Relaxed structures: ZrCo3Si2

One point defect at a time was put into ZrCo3Si2: Si vacancy (7-fold site); Zr-on-Co antisite (site 1 of 5); H interstitial. The perfect cell has 36 atoms. Its lattice was held, and the atoms relaxed.

ZrCo3Si2 (C2/m), relaxed in r2SCAN:
{"group": "C2/m", "cell": {"a": 14.748, "b": 3.647, "c": 8.942, "beta": 108.02}, "sites": [["Co", "2d", 0, 0.5, 0.5], ["Co", "4i", 0.0462, 0, 0.3364], ["Co", "4i", 0.1212, 0.5, 0.1991], ["Co", "4i", 0.1781, 0.5, 0.9675], ["Co", "4i", 0.2151, 0, 0.3928], ["Si", "4i", 0.0354, 0.5, 0.7767], ["Si", "4i", 0.1385, 0.5, 0.4522], ["Si", "4i", 0.1984, 0, 0.1315], ["Zr", "2a", 0, 0, 0], ["Zr", "4i", 0.1578, 0, 0.696]]}

ZrCo3Si2 (C2/m), relaxed in PBEsol:
{"group": "C2/m", "cell": {"a": 14.728, "b": 3.629, "c": 8.902, "beta": 107.95}, "sites": [["Co", "2d", 0, 0.5, 0.5], ["Co", "4i", 0.0456, 0, 0.3373], ["Co", "4i", 0.1203, 0.5, 0.1987], ["Co", "4i", 0.1784, 0.5, 0.9674], ["Co", "4i", 0.2148, 0, 0.3923], ["Si", "4i", 0.0363, 0.5, 0.7777], ["Si", "4i", 0.1388, 0.5, 0.4536], ["Si", "4i", 0.1976, 0, 0.131], ["Zr", "2a", 0, 0, 0], ["Zr", "4i", 0.1587, 0, 0.6979]]}

A neutral Si vacancy (7-fold site) in ZrCo3Si2 (C2/m), 36-atom cell, spin-polarized, relaxed in r2SCAN (doubtful):
35
Lattice="0 -7.2949 0 7.3739 -1.8237 -0.0099 -2.7554 3.6475 8.507" pbc="T T T"
Zr 0.007 -7.278 0.008
Zr 0.002 -3.66 0.018
Co 4.702 -3.643 0.199
Co 4.64 -7.299 0.282
Si 2.591 -3.671 1.107
Si 2.55 -7.274 1.206
Co 1.233 -5.457 1.726
Co 1.243 -1.837 1.698
Si 6.247 -7.305 1.911
Si 6.244 -3.638 1.865
Zr 4.23 -5.451 2.558
Zr 4.207 -1.843 2.562
Co -0.275 -3.648 2.897
Co -0.22 0 2.903
Co 2.088 -3.653 3.332
Co 2.238 0.014 3.514
Si 0.736 -5.469 3.876
Si 0.805 -1.821 3.863
Co 5.981 -3.64 4.222
Co 5.846 -0.022 4.304
Si 3.799 -3.654 4.664
Co 2.537 -5.523 5.151
Co 2.575 -1.768 5.156
Co 4.866 -5.556 5.51
Co 4.888 -1.728 5.495
Zr 0.417 -3.622 5.944
Zr 0.381 -0.025 5.991
Co 3.399 0 6.517
Si -1.661 -1.836 6.564
Si -1.615 1.839 6.678
Co 3.382 -3.652 6.848
Si 2.052 -1.822 7.386
Si 2.047 1.821 7.373
Co -0.06 -1.841 8.206
Co -0.036 1.835 8.266

A neutral Si vacancy (7-fold site) in ZrCo3Si2 (C2/m), 36-atom cell, spin-polarized, relaxed in PBEsol:
35
Lattice="0 -7.2584 0 7.3639 -1.8146 -0.0012 -2.7418 3.6292 8.4698" pbc="T T T"
Zr 0.015 -3.638 0.012
Co 4.709 -3.619 0.178
Co 4.622 -7.27 0.312
Si 2.597 -3.636 1.075
Si 2.527 -7.254 1.219
Co 1.237 -5.424 1.71
Co 1.229 -1.84 1.687
Si 6.225 -7.272 1.91
Si 6.22 -3.615 1.862
Zr 4.208 -5.445 2.578
Zr 4.195 -1.807 2.604
Co -0.277 -3.625 2.874
Co -0.178 -0.004 2.872
Co 2.092 -3.642 3.308
Co 2.234 0.019 3.519
Si 0.726 -5.439 3.864
Si 0.826 -1.813 3.853
Co 5.988 -3.618 4.207
Co 5.854 -0.01 4.284
Si 3.807 -3.633 4.645
Co 2.524 -5.476 5.136
Co 2.566 -1.78 5.162
Co 4.852 -5.499 5.523
Co 4.869 -1.765 5.552
Zr 0.442 -3.607 5.917
Zr 0.411 -0.023 5.963
Co 3.391 0.005 6.449
Si -1.642 -1.827 6.532
Si -1.617 1.822 6.611
Co 3.395 -3.63 6.819
Si 2.068 1.83 7.35
Si 2.073 -1.831 7.377
Co -0.051 -1.855 8.172
Co -0.032 1.854 8.202
Zr -2.729 -3.621 8.469

A neutral Zr-on-Co antisite (site 1 of 5) in ZrCo3Si2 (C2/m), 36-atom cell, relaxed in r2SCAN:
36
Lattice="0 -7.2949 0 7.3739 -1.8237 -0.0099 -2.7554 3.6475 8.507" pbc="T T T"
Zr 0 -3.647 0
Zr 0 0 0
Co 4.583 -7.278 0.21
Co 4.656 -3.663 0.306
Si 2.537 -7.283 1.057
Si 2.544 -3.663 1.093
Co 1.211 -5.472 1.649
Si 6.206 -7.288 1.655
Co 1.237 -1.834 1.654
Si 6.245 -3.656 1.917
Zr 4.131 -5.443 2.513
Zr 4.146 -1.855 2.5
Co -0.222 -3.717 2.831
Co -0.255 0.071 2.82
Co 2.049 -0.047 3.245
Co 2.125 -3.607 3.326
Si 1.071 -5.461 3.797
Si 0.764 -1.836 3.816
Co -1.378 -1.824 4.253
Zr -1.378 1.824 4.253
Si 3.855 -3.635 4.681
Si 3.547 -0.01 4.7
Co 2.494 -1.864 5.172
Co 2.569 -5.424 5.252
Co 4.874 -5.542 5.678
Co 4.841 -1.754 5.666
Zr 0.473 -3.616 5.997
Zr 0.488 -0.028 5.984
Si -1.627 -1.815 6.58
Co 3.382 -3.637 6.843
Co 3.407 0.001 6.848
Si -1.587 1.816 6.842
Si 2.074 -1.808 7.404
Si 2.081 1.812 7.44
Co -0.038 -1.808 8.191
Co 0.036 1.806 8.287

A neutral Zr-on-Co antisite (site 1 of 5) in ZrCo3Si2 (C2/m), 36-atom cell, relaxed in PBEsol:
36
Lattice="0 -7.2584 0 7.3639 -1.8146 -0.0012 -2.7418 3.6292 8.4698" pbc="T T T"
Zr 0 -3.629 0
Zr 0 0 0
Co 4.569 -7.236 0.213
Co 4.648 -3.649 0.309
Si 2.526 -7.247 1.048
Si 2.536 -3.646 1.095
Si 6.189 -7.25 1.649
Co 1.202 -5.446 1.64
Co 1.216 -1.825 1.638
Si 6.223 -3.64 1.91
Zr 4.124 -5.423 2.504
Zr 4.142 -1.839 2.487
Co -0.228 -3.7 2.823
Co -0.263 0.07 2.812
Co 2.045 -0.055 3.226
Co 2.121 -3.584 3.314
Si 1.075 -5.436 3.792
Si 0.765 -1.828 3.813
Co -1.371 -1.815 4.235
Zr -1.371 1.815 4.235
Si 3.857 -3.616 4.655
Si 3.547 -0.007 4.676
Co 2.577 -5.389 5.243
Co 2.501 -1.86 5.155
Co 4.85 -1.744 5.645
Co 4.885 -5.514 5.657
Zr 0.48 -3.605 5.982
Zr 0.498 -0.021 5.964
Si -1.601 -1.804 6.558
Co 3.406 -3.618 6.831
Co 3.42 0.002 6.828
Si -1.567 1.807 6.819
Si 2.086 -1.798 7.373
Si 2.096 1.803 7.42
Co -0.026 -1.794 8.16
Co 0.053 1.792 8.256

A neutral H interstitial in ZrCo3Si2 (C2/m), 36-atom cell, relaxed in r2SCAN:
37
Lattice="0 -7.2949 0 7.3739 -1.8237 -0.0099 -2.7554 3.6475 8.507" pbc="T T T"
H 1.091 -5.422 0.133
Co 4.632 -7.243 0.266
Co 4.635 -3.601 0.266
Si 2.563 -7.264 1.139
Si 2.563 -3.579 1.137
Co 1.219 -5.422 1.712
Co 1.207 -1.774 1.689
Si 6.197 -7.244 1.894
Si 6.204 -3.6 1.887
Zr 4.178 -5.419 2.588
Zr 4.193 -1.777 2.604
Co -0.276 0.051 2.845
Co -0.275 -3.6 2.85
Co 2.059 -3.601 3.339
Co 2.058 0.052 3.339
Si 0.764 -1.774 3.839
Si 0.758 -5.422 3.857
Co 5.961 -7.244 4.239
Co 5.96 -3.6 4.217
Si 3.785 0.051 4.648
Si 3.787 -3.6 4.653
Co 2.493 -5.421 5.162
Co 2.492 -1.776 5.154
Co 4.83 -5.428 5.63
Co 4.828 -1.769 5.631
Zr 0.38 -3.599 5.908
Zr 0.378 0.051 5.907
Si -1.647 -1.774 6.534
Si -1.645 1.873 6.597
Co 3.353 -3.599 6.806
Co 3.347 0.051 6.796
Si 2.029 -1.775 7.37
Si 2.02 1.873 7.379
Co -0.07 -1.775 8.209
Co -0.073 1.874 8.226
Zr 4.574 -5.456 8.492
Zr 4.574 -1.741 8.493

A neutral H interstitial in ZrCo3Si2 (C2/m), 36-atom cell, relaxed in PBEsol:
37
Lattice="0 -7.2584 0 7.3639 -1.8146 -0.0012 -2.7418 3.6292 8.4698" pbc="T T T"
H 1.081 -5.395 0.123
Co 4.621 -7.205 0.271
Co 4.624 -3.584 0.27
Si 2.548 -7.226 1.132
Si 2.549 -3.563 1.13
Co 1.209 -5.395 1.709
Co 1.196 -1.765 1.681
Si 6.183 -7.208 1.883
Si 6.188 -3.582 1.879
Zr 4.17 -5.392 2.565
Zr 4.183 -1.768 2.578
Co -0.281 -3.582 2.848
Co -0.282 0.051 2.843
Co 2.057 -3.583 3.325
Co 2.055 0.052 3.325
Si 0.769 -1.765 3.837
Si 0.762 -5.395 3.857
Co 5.958 -7.208 4.229
Co 5.957 -3.581 4.207
Si 3.788 -3.582 4.627
Si 3.785 0.05 4.621
Co 2.5 -5.393 5.15
Co 2.5 -1.767 5.14
Co 4.841 -5.401 5.605
Co 4.839 -1.759 5.607
Zr 0.394 -3.581 5.902
Zr 0.393 0.05 5.902
Si -1.625 -1.765 6.514
Si -1.625 1.863 6.577
Co 3.37 -3.582 6.787
Co 3.362 0.051 6.775
Si 2.044 -1.767 7.347
Si 2.034 1.865 7.358
Co -0.056 -1.766 8.177
Co -0.061 1.864 8.194
Zr 4.576 -5.43 8.463
Zr 4.577 -1.731 8.463
